Relaxed structures: NbFeSb

In NbFeSb, a fraction x of the Fe atoms was replaced by Ru. Every composition used one cell of 12 atoms with 4 of these sites, and the atoms and the lattice relaxed.

Nb2FeRuSb2 (P-4m2), relaxed in PBEsol (VASP):
{"group": "P-4m2", "cell": {"a": 4.239, "c": 6.044}, "sites": [["Fe", "1c", 0.5, 0.5, 0.5], ["Nb", "2g", 0, 0.5, 0.2587], ["Ru", "1a", 0, 0, 0], ["Sb", "2g", 0, 0.5, 0.7405]]}

Nb2FeRuSb2 (P-4m2), relaxed in LDA (Quantum ESPRESSO):
{"group": "P-4m2", "cell": {"a": 4.212, "c": 6.009}, "sites": [["Fe", "1c", 0.5, 0.5, 0.5], ["Nb", "2g", 0, 0.5, 0.2587], ["Ru", "1a", 0, 0, 0], ["Sb", "2g", 0, 0.5, 0.7398]]}
